Relaxed structures: WSnS4

In WSnS4, every S atom was replaced by Se or Te. Each began in the structure of WSnS4, and the atoms and the lattice relaxed within its symmetry.

WSnS4 (P3m1), unstable to distortion according to a learned potential, relaxed in LDA (our DFT code):
{"group": "P3m1", "cell": {"a": 3.42, "c": 11.477}, "sites": [["S", "1a", 0, 0, 0.0025], ["S", "1a", 0, 0, 0.4892], ["S", "1b", "1/3", "2/3", 0.25], ["S", "1c", "2/3", "1/3", 0.758], ["Sn", "1b", "1/3", "2/3", 0.6238], ["W", "1c", "2/3", "1/3", 0.1264]]}

WSnS4 (P3m1), unstable to distortion according to a learned potential, relaxed in optB88-vdW (CP2K):
{"group": "P3m1", "cell": {"a": 3.515, "c": 11.825}, "sites": [["S", "1a", 0, 0, 0.006], ["S", "1a", 0, 0, 0.4923], ["S", "1b", "1/3", "2/3", 0.2454], ["S", "1c", "2/3", "1/3", 0.756], ["Sn", "1b", "1/3", "2/3", 0.6243], ["W", "1c", "2/3", "1/3", 0.1259]]}

WSnSe4 (P3m1), unstable to distortion according to a learned potential, relaxed in optB88-vdW (CP2K):
{"group": "P3m1", "cell": {"a": 3.689, "c": 12.59}, "sites": [["Se", "1a", 0, 0, 0.005], ["Se", "1a", 0, 0, 0.4908], ["Se", "1b", "1/3", "2/3", 0.247], ["Se", "1c", "2/3", "1/3", 0.7571], ["Sn", "1b", "1/3", "2/3", 0.6241], ["W", "1c", "2/3", "1/3", 0.1261]]}

WSnTe4 (P3m1), unstable to distortion according to a learned potential, relaxed in rVV10 (VASP):
{"group": "P3m1", "cell": {"a": 3.916, "c": 13.787}, "sites": [["Sn", "1b", "1/3", "2/3", 0.6238], ["Te", "1a", 0, 0, 0.0032], ["Te", "1a", 0, 0, 0.4819], ["Te", "1b", "1/3", "2/3", 0.2494], ["Te", "1c", "2/3", "1/3", 0.765], ["W", "1c", "2/3", "1/3", 0.1267]]}

WSnTe4 (P3m1), unstable to distortion according to a learned potential, relaxed in LDA (our DFT code):
{"group": "P3m1", "cell": {"a": 3.732, "c": 13.381}, "sites": [["Sn", "1b", "1/3", "2/3", 0.6244], ["Te", "1a", 0, 0, 0.4779], ["Te", "1a", 0, 0, 0.9993], ["Te", "1b", "1/3", "2/3", 0.2524], ["Te", "1c", "2/3", "1/3", 0.7698], ["W", "1c", "2/3", "1/3", 0.1262]]}

WSnTe4 (P3m1), unstable to distortion according to a learned potential, relaxed in optB88-vdW (CP2K):
{"group": "P3m1", "cell": {"a": 3.943, "c": 13.909}, "sites": [["Sn", "1b", "1/3", "2/3", 0.6235], ["Te", "1a", 0, 0, 0.0069], ["Te", "1a", 0, 0, 0.4854], ["Te", "1b", "1/3", "2/3", 0.2463], ["Te", "1c", "2/3", "1/3", 0.7611], ["W", "1c", "2/3", "1/3", 0.1268]]}

WSnSe4 (P3m1), held on the lattice of WSnS4, relaxed in optB88-vdW (CP2K):
{"group": "P3m1", "cell": {"a": 3.515, "c": 11.825}, "sites": [["Se", "1a", 0, 0, 0.4799], ["Se", "1a", 0, 0, 0.9922], ["Se", "1b", "1/3", "2/3", 0.2595], ["Se", "1c", "2/3", "1/3", 0.7679], ["Sn", "1b", "1/3", "2/3", 0.6243], ["W", "1c", "2/3", "1/3", 0.1263]]}
